Crystal record: Sc3PTe (P21/m)

The starting structure is a calculated one from the Alexandria database (agm005861223).

How was it computed?
The geometry is from r2SCAN (our DFT code, 500 eV cutoff) under symmetry constraints. Single-point runs followed with the hybrid HSE06 (our DFT code) and the hybrid HISS+SOC (our DFT code). Values from PBEsol (our DFT code) follow a separate relaxation.

Computing times, on virtual CPUs of a shared AMD EPYC server
Method | k-points | One run
r2SCAN (our DFT code) | 5×8×4 | 51 s on 1 CPU
r2SCAN (VASP) | 5×8×4 | not given
PBEsol (our DFT code) | 5×8×4 | 49 s on 1 CPU
r2SCAN+SOC (our DFT code) | 5×8×4 | 1.8 min on 2 CPUs
TM (VASP) | 5×8×4 | not given
HSE06 (our DFT code) | 5×8×4 | 63 s on 6 CPUs
HISS+SOC (our DFT code) | 5×8×4 | 3.3 min on 16 CPUs
One run is the wall time to compute the 10-atom cell from scratch, at fixed geometry with those k-points, plus any analysis of its bands, orbitals and charges, which differs between methods.

The formation energy's elemental references include orthorhombic P. HSE06 tends to make a metal's bands too wide and its moments too large, so a GGA is often nearer to measurement. HISS+SOC tends to make a metal's bands too wide and its moments too large, so a GGA is often nearer to measurement. HISS is a doubly range-separated hybrid on PBE, with exact exchange only at middle range. The density of states is a broadened average over interpolated bands, and can be 20% or more from the value at the Fermi level itself.

Where are the atoms?
Monoclinic, P21/m (No. 11), with a = 6.403 Å, b = 3.929 Å, c = 8.695 Å, β = 95.7°
P 2e (0.260, 1/4, 0.085)
Sc 2e (0.018, 3/4, 0.160), 2e (0.518, 3/4, 0.164), 2e (0.314, 1/4, 0.412)
Te 2e (0.793, 1/4, 0.347)

What is known of its stability?
At 0 K, PBEsol finds no imaginary vibration at the zone centre.

What does the calculation predict?
Property | Method and value
Formation energy (eV/atom) | r2SCAN gives −1.255, PBEsol gives −1.167
Volume per atom (Å³) | r2SCAN gives 21.77, PBEsol gives 20.96
Bulk modulus (GPa) | PBEsol gives 83
Density of states at E_F (states/eV per atom) | r2SCAN gives 0.78, HSE06 gives 0.57, PBEsol gives 0.87, HISS+SOC gives 0.54
Shear modulus (GPa) | PBEsol gives 44
Debye temperature from elasticity (K) | PBEsol gives 370
Highest phonon at Γ (cm⁻¹) | PBEsol gives 365

It has no band gap in r2SCAN, and the states at the Fermi level are mainly Sc d. It has none in HSE06 or HISS+SOC either.